Relaxed structures: Hf3Ti3C2N4

In Hf3Ti3C2N4, one Hf atom in 12 (site 3 of 3) was replaced by Zr or W. All runs used one cell of 48 atoms, in which the atoms and the lattice relaxed.

Hf3Ti3C2N4 (P3m1), relaxed in r2SCAN:
{"group": "P3m1", "cell": {"a": 3.137, "c": 15.276}, "sites": [["C", "1a", 0, 0, 0.2505], ["C", "1b", "1/3", "2/3", 0.5855], ["Hf", "1a", 0, 0, 0.006], ["Hf", "1a", 0, 0, 0.4984], ["Hf", "1b", "1/3", "2/3", 0.8301], ["N", "1a", 0, 0, 0.7475], ["N", "1b", "1/3", "2/3", 0.0881], ["N", "1c", "2/3", "1/3", 0.4112], ["N", "1c", "2/3", "1/3", 0.9184], ["Ti", "1b", "1/3", "2/3", 0.3273], ["Ti", "1c", "2/3", "1/3", 0.1734], ["Ti", "1c", "2/3", "1/3", 0.6637]]}

Hf3Ti3C2N4 (P3m1), relaxed in PBEsol:
{"group": "P3m1", "cell": {"a": 3.116, "c": 15.169}, "sites": [["C", "1b", "1/3", "2/3", 0.7494], ["C", "1c", "2/3", "1/3", 0.4143], ["Hf", "1b", "1/3", "2/3", 0.502], ["Hf", "1b", "1/3", "2/3", 0.9938], ["Hf", "1c", "2/3", "1/3", 0.1699], ["N", "1a", 0, 0, 0.0816], ["N", "1a", 0, 0, 0.5896], ["N", "1b", "1/3", "2/3", 0.2537], ["N", "1c", "2/3", "1/3", 0.9103], ["Ti", "1a", 0, 0, 0.3359], ["Ti", "1a", 0, 0, 0.8272], ["Ti", "1c", "2/3", "1/3", 0.6723]]}

Hf3Ti3C2N4 (P3m1), relaxed in r2SCAN+SOC:
{"group": "P3m1", "cell": {"a": 3.136, "c": 15.274}, "sites": [["C", "1a", 0, 0, 0.2504], ["C", "1b", "1/3", "2/3", 0.5854], ["Hf", "1a", 0, 0, 0.006], ["Hf", "1a", 0, 0, 0.4984], ["Hf", "1b", "1/3", "2/3", 0.8301], ["N", "1a", 0, 0, 0.7475], ["N", "1b", "1/3", "2/3", 0.088], ["N", "1c", "2/3", "1/3", 0.4113], ["N", "1c", "2/3", "1/3", 0.9184], ["Ti", "1b", "1/3", "2/3", 0.3273], ["Ti", "1c", "2/3", "1/3", 0.1734], ["Ti", "1c", "2/3", "1/3", 0.6637]]}

Hf3Ti3C2N4 (P3m1), relaxed in HSE06:
{"group": "P3m1", "cell": {"a": 3.125, "c": 15.228}, "sites": [["C", "1a", 0, 0, 0.2506], ["C", "1b", "1/3", "2/3", 0.5859], ["Hf", "1a", 0, 0, 0.0062], ["Hf", "1a", 0, 0, 0.4983], ["Hf", "1b", "1/3", "2/3", 0.8302], ["N", "1a", 0, 0, 0.7463], ["N", "1b", "1/3", "2/3", 0.0895], ["N", "1c", "2/3", "1/3", 0.4104], ["N", "1c", "2/3", "1/3", 0.9185], ["Ti", "1b", "1/3", "2/3", 0.3271], ["Ti", "1c", "2/3", "1/3", 0.1734], ["Ti", "1c", "2/3", "1/3", 0.6636]]}

Zr substituting for Hf (site 3 of 3) in Hf3Ti3C2N4 (P3m1), 1 in 12, relaxed in r2SCAN:
{"group": "P3m1", "cell": {"a": 6.277, "c": 15.286}, "sites": [["C", "1a", 0, 0, 0.7496], ["C", "1c", "2/3", "1/3", 0.4144], ["C", "3d", 0.0004, 0.5002, 0.7499], ["C", "3d", 0.1677, 0.3353, 0.4138], ["Hf", "1a", 0, 0, 0.994], ["Hf", "1c", "2/3", "1/3", 0.1697], ["Hf", "3d", 0.1666, 0.3332, 0.1697], ["Hf", "3d", 0.5, 0, 0.994], ["Hf", "3d", 0.5001, 0.0001, 0.5017], ["N", "1a", 0, 0, 0.2524], ["N", "1b", "1/3", "2/3", 0.0816], ["N", "1b", "1/3", "2/3", 0.5888], ["N", "1c", "2/3", "1/3", 0.912], ["N", "3d", 0.1666, 0.3333, 0.912], ["N", "3d", 0.3333, 0.1666, 0.0816], ["N", "3d", 0.3368, 0.1684, 0.5896], ["N", "3d", 0.5001, 0.0002, 0.2521], ["Ti", "1b", "1/3", "2/3", 0.3362], ["Ti", "1b", "1/3", "2/3", 0.8268], ["Ti", "1c", "2/3", "1/3", 0.6726], ["Ti", "3d", 0.1668, 0.3336, 0.6729], ["Ti", "3d", 0.3333, 0.1667, 0.8267], ["Ti", "3d", 0.3333, 0.1667, 0.3362], ["Zr", "1a", 0, 0, 0.5018]]}

Zr substituting for Hf (site 3 of 3) in Hf3Ti3C2N4 (P3m1), 1 in 12, relaxed in PBEsol:
{"group": "P3m1", "cell": {"a": 6.235, "c": 15.178}, "sites": [["C", "1a", 0, 0, 0.7495], ["C", "1c", "2/3", "1/3", 0.4143], ["C", "3d", 0.0003, 0.5002, 0.7497], ["C", "3d", 0.1675, 0.335, 0.4137], ["Hf", "1a", 0, 0, 0.9938], ["Hf", "1c", "2/3", "1/3", 0.1697], ["Hf", "3d", 0, 0.5, 0.9938], ["Hf", "3d", 0.1666, 0.3333, 0.1697], ["Hf", "3d", 0.5, 0.0001, 0.502], ["N", "1a", 0, 0, 0.2536], ["N", "1b", "1/3", "2/3", 0.0815], ["N", "1b", "1/3", "2/3", 0.5896], ["N", "1c", "2/3", "1/3", 0.9104], ["N", "3d", 0.1666, 0.3333, 0.9104], ["N", "3d", 0.3333, 0.1667, 0.0815], ["N", "3d", 0.3364, 0.1682, 0.5903], ["N", "3d", 0.5001, 0.0002, 0.2534], ["Ti", "1b", "1/3", "2/3", 0.3357], ["Ti", "1b", "1/3", "2/3", 0.8273], ["Ti", "1c", "2/3", "1/3", 0.6723], ["Ti", "3d", 0.1668, 0.3335, 0.6724], ["Ti", "3d", 0.3333, 0.1666, 0.8273], ["Ti", "3d", 0.3333, 0.1667, 0.3358], ["Zr", "1a", 0, 0, 0.5022]]}

Zr substituting for Hf (site 3 of 3) in Hf3Ti3C2N4 (P3m1), 1 in 12, relaxed in r2SCAN+SOC:
{"group": "P3m1", "cell": {"a": 6.275, "c": 15.284}, "sites": [["C", "1a", 0, 0, 0.7496], ["C", "1c", "2/3", "1/3", 0.4145], ["C", "3d", 0.0004, 0.5002, 0.7499], ["C", "3d", 0.1677, 0.3354, 0.4138], ["Hf", "1a", 0, 0, 0.994], ["Hf", "1c", "2/3", "1/3", 0.1696], ["Hf", "3d", 0.1666, 0.3332, 0.1697], ["Hf", "3d", 0.5, 0, 0.994], ["Hf", "3d", 0.5001, 0.0001, 0.5016], ["N", "1a", 0, 0, 0.2523], ["N", "1b", "1/3", "2/3", 0.0816], ["N", "1b", "1/3", "2/3", 0.5887], ["N", "1c", "2/3", "1/3", 0.9121], ["N", "3d", 0.1666, 0.3333, 0.9121], ["N", "3d", 0.3333, 0.1666, 0.0816], ["N", "3d", 0.3369, 0.1685, 0.5895], ["N", "3d", 0.5001, 0.0003, 0.252], ["Ti", "1b", "1/3", "2/3", 0.3362], ["Ti", "1b", "1/3", "2/3", 0.8268], ["Ti", "1c", "2/3", "1/3", 0.6726], ["Ti", "3d", 0.1668, 0.3336, 0.6729], ["Ti", "3d", 0.3333, 0.1667, 0.8268], ["Ti", "3d", 0.3333, 0.1667, 0.3362], ["Zr", "1a", 0, 0, 0.5017]]}

Zr substituting for Hf (site 3 of 3) in Hf3Ti3C2N4 (P3m1), 1 in 12, relaxed in HSE06:
{"group": "P3m1", "cell": {"a": 6.252, "c": 15.236}, "sites": [["C", "1a", 0, 0, 0.7494], ["C", "1c", "2/3", "1/3", 0.414], ["C", "3d", 0.0003, 0.5002, 0.7496], ["C", "3d", 0.1674, 0.3347, 0.4135], ["Hf", "1a", 0, 0, 0.9938], ["Hf", "1c", "2/3", "1/3", 0.1696], ["Hf", "3d", 0.1666, 0.3332, 0.1696], ["Hf", "3d", 0.5, 0, 0.9938], ["Hf", "3d", 0.5, 0.0001, 0.5018], ["N", "1a", 0, 0, 0.2536], ["N", "1b", "1/3", "2/3", 0.0815], ["N", "1b", "1/3", "2/3", 0.5897], ["N", "1c", "2/3", "1/3", 0.9105], ["N", "3d", 0.1666, 0.3333, 0.9106], ["N", "3d", 0.3333, 0.1666, 0.0815], ["N", "3d", 0.3361, 0.168, 0.5903], ["N", "3d", 0.5001, 0.0002, 0.2533], ["Ti", "1b", "1/3", "2/3", 0.3363], ["Ti", "1b", "1/3", "2/3", 0.8267], ["Ti", "1c", "2/3", "1/3", 0.6728], ["Ti", "3d", 0.1667, 0.3334, 0.673], ["Ti", "3d", 0.3332, 0.1666, 0.3363], ["Ti", "3d", 0.3333, 0.1666, 0.8267], ["Zr", "1a", 0, 0, 0.5018]]}

W substituting for Hf (site 3 of 3) in Hf3Ti3C2N4 (P3m1), 1 in 12, relaxed in r2SCAN:
{"group": "P3m1", "cell": {"a": 6.255, "c": 15.262}, "sites": [["C", "1a", 0, 0, 0.749], ["C", "1c", "2/3", "1/3", 0.4155], ["C", "3d", 0.165, 0.3301, 0.4159], ["C", "3d", 0.5005, 0.001, 0.7486], ["Hf", "1a", 0, 0, 0.9941], ["Hf", "1c", "2/3", "1/3", 0.1703], ["Hf", "3d", 0.1663, 0.3327, 0.1702], ["Hf", "3d", 0.5004, 0.0008, 0.9945], ["Hf", "3d", 0.501, 0.0019, 0.5037], ["N", "1a", 0, 0, 0.2538], ["N", "1b", "1/3", "2/3", 0.0824], ["N", "1b", "1/3", "2/3", 0.5884], ["N", "1c", "2/3", "1/3", 0.9116], ["N", "3d", 0.0006, 0.5003, 0.2527], ["N", "3d", 0.1669, 0.3339, 0.9116], ["N", "3d", 0.3256, 0.1628, 0.5868], ["N", "3d", 0.333, 0.1665, 0.0822], ["Ti", "1b", "1/3", "2/3", 0.3425], ["Ti", "1b", "1/3", "2/3", 0.8258], ["Ti", "1c", "2/3", "1/3", 0.675], ["Ti", "3d", 0.1649, 0.3299, 0.6711], ["Ti", "3d", 0.3309, 0.1654, 0.3375], ["Ti", "3d", 0.3328, 0.1664, 0.8262], ["W", "1a", 0, 0, 0.4883]]}

W substituting for Hf (site 3 of 3) in Hf3Ti3C2N4 (P3m1), 1 in 12, relaxed in PBEsol:
{"group": "P3m1", "cell": {"a": 6.213, "c": 15.154}, "sites": [["C", "1a", 0, 0, 0.7489], ["C", "1c", "2/3", "1/3", 0.4153], ["C", "3d", 0.1644, 0.3288, 0.4159], ["C", "3d", 0.5005, 0.001, 0.7484], ["Hf", "1a", 0, 0, 0.994], ["Hf", "1c", "2/3", "1/3", 0.1701], ["Hf", "3d", 0.1664, 0.3329, 0.1703], ["Hf", "3d", 0.5003, 0.0007, 0.9943], ["Hf", "3d", 0.5009, 0.0017, 0.5037], ["N", "1a", 0, 0, 0.255], ["N", "1b", "1/3", "2/3", 0.0823], ["N", "1b", "1/3", "2/3", 0.5892], ["N", "1c", "2/3", "1/3", 0.9101], ["N", "3d", 0.0007, 0.5003, 0.2544], ["N", "3d", 0.167, 0.3339, 0.9101], ["N", "3d", 0.3244, 0.1622, 0.5874], ["N", "3d", 0.3329, 0.1664, 0.0822], ["Ti", "1b", "1/3", "2/3", 0.3415], ["Ti", "1b", "1/3", "2/3", 0.8264], ["Ti", "1c", "2/3", "1/3", 0.674], ["Ti", "3d", 0.1652, 0.3305, 0.6708], ["Ti", "3d", 0.3322, 0.1661, 0.3368], ["Ti", "3d", 0.3328, 0.1664, 0.8267], ["W", "1a", 0, 0, 0.4902]]}

W substituting for Hf (site 3 of 3) in Hf3Ti3C2N4 (P3m1), 1 in 12, relaxed in r2SCAN+SOC:
{"group": "P3m1", "cell": {"a": 6.253, "c": 15.259}, "sites": [["C", "1a", 0, 0, 0.7491], ["C", "1c", "2/3", "1/3", 0.4156], ["C", "3d", 0.1651, 0.3301, 0.4159], ["C", "3d", 0.5005, 0.001, 0.7486], ["Hf", "1a", 0, 0, 0.9941], ["Hf", "1c", "2/3", "1/3", 0.1703], ["Hf", "3d", 0.1663, 0.3327, 0.1702], ["Hf", "3d", 0.5004, 0.0007, 0.9945], ["Hf", "3d", 0.501, 0.0019, 0.5036], ["N", "1a", 0, 0, 0.2537], ["N", "1b", "1/3", "2/3", 0.0824], ["N", "1b", "1/3", "2/3", 0.5884], ["N", "1c", "2/3", "1/3", 0.9117], ["N", "3d", 0.0006, 0.5003, 0.2526], ["N", "3d", 0.1669, 0.3339, 0.9117], ["N", "3d", 0.3257, 0.1628, 0.5867], ["N", "3d", 0.3331, 0.1665, 0.0822], ["Ti", "1b", "1/3", "2/3", 0.3424], ["Ti", "1b", "1/3", "2/3", 0.8259], ["Ti", "1c", "2/3", "1/3", 0.675], ["Ti", "3d", 0.1649, 0.3299, 0.6711], ["Ti", "3d", 0.3309, 0.1655, 0.3375], ["Ti", "3d", 0.3327, 0.1664, 0.8263], ["W", "1a", 0, 0, 0.4884]]}

W substituting for Hf (site 3 of 3) in Hf3Ti3C2N4 (P3m1), 1 in 12, relaxed in HSE06:
{"group": "P3m1", "cell": {"a": 6.231, "c": 15.211}, "sites": [["C", "1a", 0, 0, 0.7489], ["C", "1c", "2/3", "1/3", 0.4151], ["C", "3d", 0.1657, 0.3313, 0.4154], ["C", "3d", 0.5006, 0.0012, 0.7483], ["Hf", "1a", 0, 0, 0.9938], ["Hf", "1c", "2/3", "1/3", 0.1707], ["Hf", "3d", 0.1662, 0.3324, 0.1699], ["Hf", "3d", 0.5005, 0.001, 0.9944], ["Hf", "3d", 0.5008, 0.0016, 0.5037], ["N", "1a", 0, 0, 0.2551], ["N", "1b", "1/3", "2/3", 0.0823], ["N", "1b", "1/3", "2/3", 0.5893], ["N", "1c", "2/3", "1/3", 0.9101], ["N", "3d", 0.0009, 0.5004, 0.2535], ["N", "3d", 0.167, 0.334, 0.9102], ["N", "3d", 0.3251, 0.1626, 0.5877], ["N", "3d", 0.3332, 0.1666, 0.0822], ["Ti", "1b", "1/3", "2/3", 0.3429], ["Ti", "1b", "1/3", "2/3", 0.8257], ["Ti", "1c", "2/3", "1/3", 0.6753], ["Ti", "3d", 0.1647, 0.3294, 0.671], ["Ti", "3d", 0.3291, 0.1646, 0.3382], ["Ti", "3d", 0.3329, 0.1664, 0.8262], ["W", "1a", 0, 0, 0.4884]]}
